Mg4La5Al (P4/mmm)

The starting structure is a calculated one from the Alexandria database (agm003649288).

Structure relaxed by r2SCAN in our DFT code. Also run on that structure: the hybrid HSE06 (our DFT code). Relaxed separately: PBEsol (our DFT code) and the machine-learned potential PET-OMat-S.

Computing times, on virtual CPUs of a shared AMD EPYC server
Method | k-points | One run
r2SCAN (our DFT code) | 8×8×2 | 1.7 min on 1 CPU
r2SCAN (VASP) | 8×8×2 | not given
PBEsol (our DFT code) | 8×8×2 | 60 s on 1 CPU
r2SCAN+SOC (our DFT code) | 8×8×2 | 1.8 min on 2 CPUs
HSE06 (our DFT code) | 8×8×2 | 1.8 min on 6 CPUs
HSE12s (our DFT code) | 8×8×2 | 1.9 min on 6 CPUs
PET-OMat-S | n/a | under 1 s on 1 CPU
One run is the wall time to compute the 10-atom cell from scratch, at fixed geometry with those k-points, plus any analysis of its bands, orbitals and charges, which differs between methods.

HSE06 tends to make a metal's bands too wide and its moments too large, so a GGA is often nearer to measurement. The density of states is a broadened average over interpolated bands, and can be 20% or more from the value at the Fermi level itself.

Formation energy (eV/atom): r2SCAN gives −0.177, PBEsol gives −0.141, PET-OMat-S gives −0.165
Volume per atom (Å³): r2SCAN gives 30.75, PBEsol gives 29.14, PET-OMat-S gives 30.41
Bulk modulus (GPa): PBEsol gives 38, PET-OMat-S gives 35
Density of states at E_F (states/eV per atom): r2SCAN gives 0.99, HSE06 gives 0.83, PBEsol gives 0.99
Shear modulus (GPa): PBEsol gives 21, PET-OMat-S gives 19
Highest phonon at Γ (cm⁻¹): PBEsol gives 206, PET-OMat-S gives 194

It has no band gap in r2SCAN, and the states at the Fermi level are mainly La d. It has none in HSE06 or HSE12s either.

At 0 K, PBEsol finds no imaginary vibration at the zone centre.

The crystal is tetragonal, P4/mmm (No. 123), with a = 3.924 Å, c = 19.970 Å. Its sites are Mg 2h (1/2, 1/2, 0.1014), 2h (1/2, 1/2, 0.3046); Al 1d (1/2, 1/2, 1/2); La 1a (0, 0, 0), 2g (0, 0, 0.2036), 2g (0, 0, 0.4100).